Relaxed structures: C10H6Cl2AuI4N2

Biaxial strain was applied to C10H6Cl2AuI4N2 in the (001) plane. Positive strain is tensile. The atoms and the rest of the lattice relaxed, so that the only stress is the imposed one.

C10H6Cl2AuI4N2 (P-1), relaxed in HSE06+D3(BJ):
{"group": "P-1", "cell": {"a": 6.679, "b": 8.523, "c": 8.754, "alpha": 67.64, "beta": 70.95, "gamma": 87.51}, "sites": [["Au", "1d", 0.5, 0, 0], ["C", "2i", 0.2032, 0.2806, 0.3164], ["C", "2i", 0.2518, 0.1743, 0.226], ["C", "2i", 0.3645, 0.3909, 0.2974], ["C", "2i", 0.3929, 0.7239, 0.8932], ["C", "2i", 0.4316, 0.6105, 0.8102], ["Cl", "2i", 0.3993, 0.2129, 0.7504], ["H", "2i", 0.1316, 0.0879, 0.2341], ["H", "2i", 0.304, 0.5246, 0.8283], ["H", "2i", 0.3342, 0.4777, 0.3642], ["I", "2i", 0.0866, 0.7407, 0.0466], ["I", "2i", 0.1094, 0.7326, 0.5239], ["N", "2i", 0.45, 0.1723, 0.1247]]}

C10H6Cl2AuI4N2 (P-1), -1% biaxial strain in the (001) plane, relaxed in r2SCAN+D3(BJ):
{"group": "P-1", "cell": {"a": 6.647, "b": 8.502, "c": 8.911, "alpha": 68.05, "beta": 71.69, "gamma": 87.11}, "sites": [["Au", "1d", 0.5, 0, 0], ["C", "2i", 0.2069, 0.2799, 0.3148], ["C", "2i", 0.2532, 0.1744, 0.2241], ["C", "2i", 0.3677, 0.391, 0.2959], ["C", "2i", 0.3925, 0.7216, 0.8956], ["C", "2i", 0.4299, 0.6089, 0.8122], ["Cl", "2i", 0.4037, 0.2131, 0.7498], ["H", "2i", 0.1339, 0.0873, 0.2321], ["H", "2i", 0.3028, 0.5227, 0.83], ["H", "2i", 0.3387, 0.4771, 0.363], ["I", "2i", 0.0869, 0.7384, 0.0492], ["I", "2i", 0.1039, 0.7351, 0.5242], ["N", "2i", 0.4505, 0.1739, 0.1221]]}

C10H6Cl2AuI4N2 (P-1), -1% biaxial strain in the (001) plane, relaxed in rVV10:
{"group": "P-1", "cell": {"a": 6.64, "b": 8.491, "c": 8.84, "alpha": 67.56, "beta": 71.77, "gamma": 87.2}, "sites": [["Au", "1d", 0.5, 0, 0], ["C", "2i", 0.2045, 0.2808, 0.3191], ["C", "2i", 0.2499, 0.1752, 0.2273], ["C", "2i", 0.3673, 0.3915, 0.3008], ["C", "2i", 0.3916, 0.7208, 0.8936], ["C", "2i", 0.4288, 0.6084, 0.8086], ["Cl", "2i", 0.3946, 0.2179, 0.738], ["H", "2i", 0.1287, 0.0884, 0.2349], ["H", "2i", 0.3002, 0.522, 0.8261], ["H", "2i", 0.3389, 0.4773, 0.3694], ["I", "2i", 0.0818, 0.7377, 0.0508], ["I", "2i", 0.1118, 0.7337, 0.5191], ["N", "2i", 0.449, 0.1743, 0.1239]]}

C10H6Cl2AuI4N2 (P-1), -1% biaxial strain in the (001) plane, relaxed in HSE06+D3(BJ):
{"group": "P-1", "cell": {"a": 6.589, "b": 8.44, "c": 8.84, "alpha": 68.02, "beta": 71.62, "gamma": 87.29}, "sites": [["Au", "1d", 0.5, 0, 0], ["C", "2i", 0.2045, 0.2804, 0.3173], ["C", "2i", 0.2511, 0.1747, 0.2257], ["C", "2i", 0.3674, 0.3916, 0.2981], ["C", "2i", 0.392, 0.7213, 0.8949], ["C", "2i", 0.429, 0.6083, 0.8109], ["Cl", "2i", 0.3994, 0.2115, 0.7494], ["H", "2i", 0.1296, 0.0875, 0.234], ["H", "2i", 0.3002, 0.5217, 0.8289], ["H", "2i", 0.3387, 0.4781, 0.3657], ["I", "2i", 0.0858, 0.7382, 0.0495], ["I", "2i", 0.1076, 0.7343, 0.5216], ["N", "2i", 0.4491, 0.1742, 0.1231]]}

C10H6Cl2AuI4N2 (P-1), -2% biaxial strain in the (001) plane, relaxed in r2SCAN+D3(BJ):
{"group": "P-1", "cell": {"a": 6.58, "b": 8.416, "c": 8.983, "alpha": 68.5, "beta": 72.14, "gamma": 87.11}, "sites": [["Au", "1d", 0.5, 0, 0], ["C", "2i", 0.2075, 0.2795, 0.3162], ["C", "2i", 0.252, 0.1747, 0.2239], ["C", "2i", 0.3699, 0.3911, 0.298], ["C", "2i", 0.3922, 0.7195, 0.8962], ["C", "2i", 0.428, 0.6074, 0.8111], ["Cl", "2i", 0.4027, 0.2109, 0.7497], ["H", "2i", 0.1315, 0.0872, 0.2313], ["H", "2i", 0.2998, 0.5209, 0.8282], ["H", "2i", 0.3422, 0.4764, 0.3665], ["I", "2i", 0.0865, 0.7364, 0.0505], ["I", "2i", 0.1032, 0.737, 0.522], ["N", "2i", 0.4492, 0.1756, 0.1209]]}

C10H6Cl2AuI4N2 (P-1), -2% biaxial strain in the (001) plane, relaxed in rVV10:
{"group": "P-1", "cell": {"a": 6.573, "b": 8.405, "c": 8.918, "alpha": 68.02, "beta": 72.23, "gamma": 87.2}, "sites": [["Au", "1d", 0.5, 0, 0], ["C", "2i", 0.2047, 0.2805, 0.3202], ["C", "2i", 0.2483, 0.1757, 0.2267], ["C", "2i", 0.3689, 0.3916, 0.3028], ["C", "2i", 0.3917, 0.7182, 0.8944], ["C", "2i", 0.4274, 0.6067, 0.8076], ["Cl", "2i", 0.393, 0.215, 0.7381], ["H", "2i", 0.126, 0.0885, 0.2337], ["H", "2i", 0.2977, 0.5199, 0.8244], ["H", "2i", 0.3419, 0.4765, 0.3729], ["I", "2i", 0.082, 0.735, 0.0525], ["I", "2i", 0.1115, 0.7359, 0.5171], ["N", "2i", 0.4474, 0.1763, 0.1225]]}

C10H6Cl2AuI4N2 (P-1), -2% biaxial strain in the (001) plane, relaxed in HSE06+D3(BJ):
{"group": "P-1", "cell": {"a": 6.522, "b": 8.355, "c": 8.911, "alpha": 68.45, "beta": 72.06, "gamma": 87.29}, "sites": [["Au", "1d", 0.5, 0, 0], ["C", "2i", 0.2046, 0.2803, 0.3183], ["C", "2i", 0.2495, 0.1753, 0.2253], ["C", "2i", 0.3691, 0.392, 0.2997], ["C", "2i", 0.392, 0.719, 0.8955], ["C", "2i", 0.4274, 0.6066, 0.81], ["Cl", "2i", 0.3982, 0.2091, 0.7494], ["H", "2i", 0.1268, 0.0876, 0.233], ["H", "2i", 0.2976, 0.5195, 0.8275], ["H", "2i", 0.3416, 0.478, 0.3686], ["I", "2i", 0.0858, 0.7362, 0.0508], ["I", "2i", 0.1075, 0.7363, 0.5196], ["N", "2i", 0.4476, 0.1759, 0.1219]]}

C10H6Cl2AuI4N2 (P-1), -3% biaxial strain in the (001) plane, relaxed in r2SCAN+D3(BJ):
{"group": "P-1", "cell": {"a": 6.512, "b": 8.33, "c": 9.077, "alpha": 69.01, "beta": 72.38, "gamma": 87.11}, "sites": [["Au", "1d", 0.5, 0, 0], ["C", "2i", 0.2047, 0.2792, 0.3169], ["C", "2i", 0.2481, 0.1748, 0.2236], ["C", "2i", 0.3684, 0.3917, 0.2993], ["C", "2i", 0.3941, 0.717, 0.8966], ["C", "2i", 0.4289, 0.6054, 0.8104], ["Cl", "2i", 0.4004, 0.2078, 0.751], ["H", "2i", 0.1266, 0.0865, 0.2306], ["H", "2i", 0.2999, 0.5181, 0.8269], ["H", "2i", 0.3413, 0.4767, 0.3687], ["I", "2i", 0.0874, 0.7339, 0.0515], ["I", "2i", 0.1066, 0.739, 0.5204], ["N", "2i", 0.4459, 0.1771, 0.12]]}

C10H6Cl2AuI4N2 (P-1), -3% biaxial strain in the (001) plane, relaxed in rVV10:
{"group": "P-1", "cell": {"a": 6.506, "b": 8.32, "c": 8.997, "alpha": 68.53, "beta": 72.65, "gamma": 87.2}, "sites": [["Au", "1d", 0.5, 0, 0], ["C", "2i", 0.2039, 0.2799, 0.3214], ["C", "2i", 0.2458, 0.1761, 0.2263], ["C", "2i", 0.3698, 0.3915, 0.3049], ["C", "2i", 0.3925, 0.7159, 0.8947], ["C", "2i", 0.4266, 0.6053, 0.8063], ["Cl", "2i", 0.3911, 0.2119, 0.7385], ["H", "2i", 0.1223, 0.0884, 0.2326], ["H", "2i", 0.2959, 0.5181, 0.8222], ["H", "2i", 0.344, 0.4755, 0.3765], ["I", "2i", 0.0829, 0.7329, 0.0536], ["I", "2i", 0.1122, 0.7382, 0.515], ["N", "2i", 0.445, 0.1781, 0.1215]]}

C10H6Cl2AuI4N2 (P-1), -3% biaxial strain in the (001) plane, relaxed in HSE06+D3(BJ):
{"group": "P-1", "cell": {"a": 6.456, "b": 8.27, "c": 8.992, "alpha": 68.96, "beta": 72.43, "gamma": 87.29}, "sites": [["Au", "1d", 0.5, 0, 0], ["C", "2i", 0.2033, 0.2797, 0.3196], ["C", "2i", 0.2467, 0.1756, 0.2249], ["C", "2i", 0.3693, 0.3918, 0.302], ["C", "2i", 0.3931, 0.7167, 0.8958], ["C", "2i", 0.4272, 0.6052, 0.8085], ["Cl", "2i", 0.3963, 0.2062, 0.7502], ["H", "2i", 0.1229, 0.0875, 0.2318], ["H", "2i", 0.2964, 0.5176, 0.825], ["H", "2i", 0.3429, 0.4768, 0.3725], ["I", "2i", 0.0866, 0.7338, 0.0518], ["I", "2i", 0.1088, 0.7387, 0.5175], ["N", "2i", 0.445, 0.1777, 0.1209]]}

C10H6Cl2AuI4N2 (P-1), -3% biaxial strain in the (001) plane, other dimensions held, relaxed in r2SCAN+D3(BJ):
{"group": "P-1", "cell": {"a": 6.512, "b": 8.33, "c": 8.8, "alpha": 68.26, "beta": 71.54, "gamma": 87.11}, "sites": [["Au", "1d", 0.5, 0, 0], ["C", "2i", 0.1993, 0.2821, 0.3196], ["C", "2i", 0.2457, 0.1765, 0.2253], ["C", "2i", 0.3634, 0.3944, 0.3017], ["C", "2i", 0.3926, 0.717, 0.8963], ["C", "2i", 0.4305, 0.6038, 0.8097], ["Cl", "2i", 0.3934, 0.2088, 0.7436], ["H", "2i", 0.1237, 0.0885, 0.2326], ["H", "2i", 0.3006, 0.5164, 0.8273], ["H", "2i", 0.3338, 0.4799, 0.3723], ["I", "2i", 0.0823, 0.7358, 0.053], ["I", "2i", 0.1181, 0.7361, 0.5174], ["N", "2i", 0.4468, 0.1771, 0.1209]]}

C10H6Cl2AuI4N2 (P-1), -3% biaxial strain in the (001) plane, other dimensions held, relaxed in rVV10:
{"group": "P-1", "cell": {"a": 6.506, "b": 8.32, "c": 8.71, "alpha": 67.67, "beta": 71.74, "gamma": 87.2}, "sites": [["Au", "1d", 0.5, 0, 0], ["C", "2i", 0.1975, 0.2832, 0.3236], ["C", "2i", 0.243, 0.1773, 0.2285], ["C", "2i", 0.3632, 0.3956, 0.306], ["C", "2i", 0.3916, 0.7157, 0.8944], ["C", "2i", 0.4294, 0.6024, 0.8067], ["Cl", "2i", 0.3835, 0.2123, 0.7309], ["H", "2i", 0.1193, 0.0893, 0.2357], ["H", "2i", 0.2982, 0.5143, 0.8246], ["H", "2i", 0.3339, 0.4811, 0.3778], ["I", "2i", 0.0779, 0.735, 0.0545], ["I", "2i", 0.1251, 0.735, 0.5132], ["N", "2i", 0.4458, 0.1776, 0.1229]]}

C10H6Cl2AuI4N2 (P-1), -3% biaxial strain in the (001) plane, other dimensions held, relaxed in HSE06+D3(BJ):
{"group": "P-1", "cell": {"a": 6.456, "b": 8.27, "c": 8.733, "alpha": 68.11, "beta": 71.48, "gamma": 87.29}, "sites": [["Au", "1d", 0.5, 0, 0], ["C", "2i", 0.197, 0.2823, 0.3217], ["C", "2i", 0.2434, 0.1771, 0.2263], ["C", "2i", 0.3635, 0.3943, 0.3039], ["C", "2i", 0.3922, 0.7165, 0.8961], ["C", "2i", 0.4292, 0.6036, 0.8085], ["Cl", "2i", 0.3897, 0.2074, 0.7432], ["H", "2i", 0.1191, 0.0892, 0.2336], ["H", "2i", 0.2976, 0.5158, 0.8263], ["H", "2i", 0.3343, 0.4798, 0.3754], ["I", "2i", 0.0816, 0.735, 0.054], ["I", "2i", 0.1216, 0.7358, 0.5149], ["N", "2i", 0.4453, 0.1777, 0.1213]]}
